Computed properties of Mn3SnC (Cmcm)

Mn3SnC was derived from Ti3SnN (Cmcm; itself a constructed crystal) by replacing Ti by Mn, then replacing N by C.

Method
The geometry is from PBEsol (420 eV cutoff) under symmetry constraints. Values from the hybrid HSE06 and the machine-learned potential SevenNet-l3i5 follow a separate relaxation.

Computing times, on virtual CPUs of a shared AMD EPYC server
Method | k-points | One run
PBEsol | 12×12×5 | 71 s on 2 CPUs
r2SCAN | 12×12×5 | 65 s on 2 CPUs
HSE06 | 11×11×5 | 87 s on 16 CPUs
SevenNet-l3i5 | n/a | under 1 s on 1 CPU
PBEsol+DMFT (w2dynamics) | 12×12×4 | not given
One run is the wall time to compute the 10-atom cell from scratch, at fixed geometry with those k-points, plus any analysis of its bands, orbitals and charges, which differs between methods. DMFT's k-points and times are for primitive cells, which can have fewer atoms, and one run covers its bands and all the iterations of its loop.

The formation energy's elemental references include diamond-cubic C and antiferromagnetic fcc Mn. HSE06 tends to make a metal's bands too wide and its moments too large, so a GGA is often nearer to measurement. The density of states is a broadened average over interpolated bands, and can be 20% or more from the value at the Fermi level itself. Bulk Mn3SnC was computed with parallel spins. At its relaxed geometry under PBEsol, the lower of two antiparallel starts ends about 30 meV per magnetic atom higher, and no other order was tried.

Properties
Property | Method and value
Formation energy (eV/atom) | PBEsol gives −0.015, SevenNet-l3i5 gives −0.035
Spin moment per atom (μB) | PBEsol gives 1.31, HSE06 gives 2.38
Volume per atom (Å³) | PBEsol gives 12.25, SevenNet-l3i5 gives 12.43
Bulk modulus (GPa) | PBEsol gives 162, SevenNet-l3i5 gives 161
Density of states within 0.4 eV of E_F (states/eV per atom) | PBEsol gives 0.73, HSE06 gives 0.22
Shear modulus (GPa) | PBEsol gives 64, SevenNet-l3i5 gives 61

It has no band gap in PBEsol, and the states at the Fermi level are mainly Mn d. It has none in HSE06 either. Dynamical mean-field theory (PBEsol+DMFT in w2dynamics; U = 6.8 eV and J = 0.76 eV on Mn d) describes the paramagnet at 600 K. Such results depend on U and J. The paramagnet is a bad metal, in which d electrons of Mn scatter too strongly to form quasiparticles, so it has no mass enhancement. It has unscreened d moments of up to 2.8 μB.

Experiment
A sample of this composition has been made, with a cell that fits Pm-3m (Gaonkar et al., 2019).

Stability
At 0 K, PBEsol finds no imaginary vibration at the zone centre.

Structure
Orthorhombic, Cmcm (No. 63), with a = 2.953 Å, b = 10.404 Å, c = 7.977 Å
C 4a (0, 0, 0)
Mn 4c (0, 0.0291, 3/4), 8f (0, 0.6183, 0.023)
Sn 4c (0, 0.2461, 1/4)